Relaxed structures: In2GaAlO6

One point defect at a time was put into In2GaAlO6: Ga-on-Al antisite; Ga vacancy. The perfect cell has 40 atoms. Its lattice was held, and the atoms relaxed.

A neutral Ga vacancy in In2GaAlO6 (R3), 40-atom cell, spin-polarized, relaxed in PBE (VASP):
{"group": "R3", "cell": {"a": 10.53, "c": 13.796}, "sites": [["Al", "3a", 0, 0, 0.1478], ["Al", "9b", 0.0037, 0.5052, 0.1472], ["Ga", "9b", 0.0027, 0.5043, 0.6461], ["In", "3a", 0, 0, 0.3658], ["In", "3a", 0, 0, 0.8415], ["In", "9b", 0.0029, 0.499, 0.8655], ["In", "9b", 0.005, 0.4991, 0.3672], ["O", "9b", 0.0272, 0.6723, 0.0763], ["O", "9b", 0.0272, 0.1696, 0.0815], ["O", "9b", 0.0278, 0.3536, 0.5832], ["O", "9b", 0.0364, 0.8342, 0.5753], ["O", "9b", 0.1467, 0.4764, 0.0863], ["O", "9b", 0.1473, 0.6765, 0.574], ["O", "9b", 0.1556, 0.1335, 0.2445], ["O", "9b", 0.1787, 0.029, 0.7528]]}
